Relaxed structures: Ga2Al3As4Sb

Films of Ga2Al3As4Sb with (11-20) faces were cut to different thicknesses. Each has the bulk's composition, and bare surfaces. Indices refer to the conventional cell of the ordered crystal (R3m). The in-plane lattice was held at the bulk's, and all atoms relaxed.

Ga2Al3As4Sb (R3m), relaxed in PBEsol:
{"group": "R3m", "cell": {"a": 4.074, "c": 49.907}, "sites": [["Al", "3a", 0, 0, 0.2014], ["Al", "3a", 0, 0, 0.3967], ["Al", "3a", 0, 0, 0.9982], ["As", "3a", 0, 0, 0.0476], ["As", "3a", 0, 0, 0.2507], ["As", "3a", 0, 0, 0.6492], ["As", "3a", 0, 0, 0.8526], ["Ga", "3a", 0, 0, 0.6], ["Ga", "3a", 0, 0, 0.8036], ["Sb", "3a", 0, 0, 0.4499]]}

The (11-20) surface of Ga2Al3As4Sb (R3m), 4.1 Å film, relaxed in PBEsol:
20
Lattice="16.801 0.0001 0 -0.9881 6.9873 0 0 0 15.0372" pbc="T T F"
Sb 4.788 6.838 6.022
As 15.648 1.153 6.307
As 8.772 2.709 6.3
As 1.767 3.935 6.308
As 11.717 5.429 6.331
Ga 6.639 2.016 7.249
Al 2.552 6.053 7.239
Ga 13.505 0.538 7.264
Al -0.352 3.236 7.286
Al 9.581 4.777 7.313
Al 10.075 1.283 7.724
Al 3.046 2.559 7.798
Ga 13.011 4.031 7.773
Ga 6.145 5.51 7.788
Al -0.846 6.73 7.751
As 2.261 0.441 8.729
As 12.211 1.935 8.707
As 15.154 4.647 8.731
As 8.278 6.203 8.738
Sb 5.283 3.345 9.015

The (11-20) surface of Ga2Al3As4Sb (R3m), 6.1 Å film, relaxed in PBEsol:
30
Lattice="16.801 0.0001 0 -0.9881 6.9873 0 0 0 17.0743" pbc="T T F"
Sb 4.987 6.565 6.07
As 15.803 1.02 6.318
As 9.031 2.47 6.309
As 1.866 3.805 6.305
As 11.9 5.244 6.314
Ga 6.703 1.981 6.795
Ga 13.508 0.526 6.937
Al 2.502 6.079 6.906
Al -0.416 3.297 6.957
Al 9.602 4.75 6.957
Al 16.583 0.174 8.537
As 2.264 0.483 8.537
Al 9.764 1.629 8.537
As 12.237 1.903 8.537
Al 2.6 2.977 8.537
Sb 5.268 3.316 8.537
Ga 12.658 4.368 8.537
As 15.128 4.698 8.537
Ga 5.839 5.895 8.537
As 8.329 6.15 8.537
Ga 13.508 0.526 10.137
Al -0.416 3.297 10.118
Al 9.602 4.75 10.117
Al 2.502 6.079 10.168
Ga 6.703 1.981 10.279
As 15.803 1.02 10.756
As 9.031 2.47 10.765
As 1.866 3.805 10.769
As 11.9 5.244 10.76
Sb 4.987 6.565 11.004

The (11-20) surface of Ga2Al3As4Sb (R3m), 8.1 Å film, relaxed in PBEsol:
40
Lattice="16.801 0.0001 0 -0.9881 6.9873 0 0 0 19.1115" pbc="T T F"
Sb 4.964 6.58 5.93
As 15.769 1.036 6.317
As 9.032 2.472 6.291
As 1.876 3.795 6.319
As 11.928 5.241 6.339
Ga 6.737 1.904 6.862
Al 2.579 6.027 7.011
Ga 13.525 0.495 7.072
Al -0.36 3.247 7.098
Al 9.674 4.693 7.089
Ga 5.935 5.785 8.278
Al 16.642 0.098 8.417
Al 9.799 1.549 8.437
Al 2.709 2.877 8.438
Ga 12.753 4.296 8.462
As 2.298 0.421 8.579
As 12.252 1.868 8.612
Sb 5.348 3.252 8.602
As 15.194 4.651 8.632
As 8.372 6.094 8.589
As 15.688 1.157 10.479
As 8.866 2.6 10.522
As 1.804 3.915 10.532
As 11.758 5.362 10.5
Sb 4.854 6.745 10.51
Ga 13.247 0.803 10.649
Al 16.148 3.592 10.695
Al 9.305 5.043 10.675
Al 2.215 6.371 10.674
Ga 6.429 2.292 10.833
Al 10.168 1.199 12.022
Ga 13.031 3.988 12.04
Al -0.854 6.741 12.013
Al 3.073 2.534 12.101
Ga 6.243 5.397 12.249
As 2.37 0.301 12.793
As 12.422 1.748 12.773
As 15.275 4.529 12.794
As 8.538 5.966 12.821
Sb 5.458 3.086 13.182
